Tetragonal TiW2Ga from first principles

TiW2Ga was derived from TiW2Al (P4/mmm; itself made from TiCo2Al by substitution) by replacing Al by Ga.

GPAW relaxed the cell in PBE, with GPAW's PBE PAW data sets, plane waves to 550 eV, Gaussian smearing of 0.1 eV. A copy was also relaxed with the machine-learned potential PET-OMat-S.

Computing times, on virtual CPUs of a shared server
Method | k-points | One run
PBE (GPAW) | 12×12×7 | 58 s on 2 CPUs
PET-OMat-S | n/a | under 1 s on 1 CPU
One run is the wall time to compute the 4-atom cell from scratch, at fixed geometry with those k-points, plus any analysis of its bands, orbitals and charges, which differs between methods.

The plasma energy is the unscreened one, from the bands' slopes on the Fermi surface, which was sampled on a fine grid of its own, and not on the k-mesh. It is not the plasmon's energy, which is shifted by transitions between bands. Among metals that have been measured, Drude fits to optical data mostly come within 10% of such values for simple and noble metals. They are up to about 40% lower for transition metals and their compounds, and lower still for strongly correlated ones. The mean over directions is a root mean square, and can be far from the value in any one direction: here the values in the basal plane and along c differ by a factor of up to 1.9. Spin-orbit coupling can matter with W: in tests on metals with 5d elements, it lowered the plasma energy by 5% typically and 17% at most. The product ρλ of resistivity and mean free path follows from the Fermi surface alone, which was sampled on a fine grid of its own, and not on the k-mesh. It assumes one mean free path λ for all electrons, and gives neither ρ nor λ by itself. The smaller it is, the less resistivity a thin film's or wire's surfaces add. As a guide to real films it is rough: among metals that have been measured, fits to resistivity against thickness match it for some, and are larger for most, at times tenfold. The mean over directions is a harmonic one, and can be far from the value in any one direction: here the values in the basal plane and along c differ by a factor of up to 3.0. Spin-orbit coupling can matter with W: in tests on W and Pt, it raised ρλ by 10 to 25%.

{"space_group": "P4/mmm (No. 123)", "abc_angstrom": [3.328, 3.328, 5.737], "angles": [90, 90, 90], "sites": [["Ga", "1a", 0, 0, 0], ["Ti", "1b", 0, 0, 0.5], ["W", "2h", 0.5, 0.5, 0.2285]]}

At 0 K, PET-OMat-S finds no imaginary vibration in a supercell of 16 atoms. In PBE it is unstable against its elements.

Formation energy (eV/atom): PBE gives 0.104, PET-OMat-S gives 0.091
Volume per atom (Å³): PBE gives 15.89, PET-OMat-S gives 15.79
Drude plasma energy (mean over directions), in eV: PBE gives 4.58
Resistivity times mean free path, ρλ (mean over directions), in 10⁻¹⁶ Ω m²: PBE gives 10.7

It has no band gap in PBE, and the states at the Fermi level are mainly W d and Ti d.